Computed properties of BaLaNiAsO6 (Cm)

BaLaNiAsO6 was derived from BaLaNiBiO6 (Cm) by replacing Bi by As.

Method
The geometry is from PBEsol (VASP, 520 eV cutoff) under symmetry constraints. Single-point runs followed with the hybrid HSE06 (VASP). Values from the machine-learned potential CHGNet 0.3.0 follow a separate relaxation.

Computing times, on virtual CPUs of a shared AMD EPYC server
Method | k-points | One run
PBEsol (VASP) | 6×6×6 | not given
HSE06 (VASP) | 3×3×3 | not given
CHGNet 0.3.0 | n/a | under 1 s on 1 CPU
PBEsol+DMFT (w2dynamics) | 8×8×8 | 17 min on 8 CPUs
One run is the wall time to compute the 10-atom cell from scratch, at fixed geometry with those k-points, plus any analysis of its bands, orbitals and charges, which differs between methods. DMFT's k-points and times are for primitive cells, which can have fewer atoms, and one run covers its bands and all the iterations of its loop.

The spins were started parallel, and another order may lie lower.

Properties
Property | Method and value
Band gap (eV) | PBEsol gives 0.35, HSE06 gives 3.57
Formation energy (eV/atom) | PBEsol gives −2.166
Spin moment per atom (μB) | PBEsol gives 0.20, HSE06 gives 0.20
Volume per atom (Å³) | PBEsol gives 11.87, CHGNet 0.3.0 gives 12.55
Harmonic-mean electron mass (m_e) | PBEsol gives 2.404

In PBEsol the valence edge is mainly Ni d and O p; the conduction edge is mainly Ni d. Dynamical mean-field theory (PBEsol+DMFT in w2dynamics; U = 8.9 eV and J = 0.93 eV on Ni d; a static U of 2 eV on As p and 8 eV on O p; no 4f states) describes the paramagnet at 600 K. Such results depend on U and J, and a gap is typically 0.6 eV off. The paramagnet is an insulator, whose gap is set by a wide band with few states. It has a gap of about 3.0 eV and unscreened d moments of up to 1.8 μB.

Stability
At 0 K, CHGNet 0.3.0 finds a vibration that is very soft or unstable.

Structure
data_BaLaNiAsO6
_symmetry_space_group_name_H-M 'Cm'
_symmetry_Int_Tables_number 8
_cell_length_a 9.523
_cell_length_b 5.508
_cell_length_c 5.558
_cell_angle_alpha 90
_cell_angle_beta 125.46
_cell_angle_gamma 90
loop_
_atom_site_label
_atom_site_fract_x
_atom_site_fract_y
_atom_site_fract_z
O1 0.4867 0 0.0553
O2 0.0113 0 0.4802
O3 0.2229 0.2505 0.9503
O4 0.2783 0.2283 0.5333
Ni1 0.748 0 0.2539
Ba1 0 0 0.0038
La1 0.4987 0 0.5087
As1 0.2487 0 0.7518

La has 5 O at 2.46 to 2.53 Å.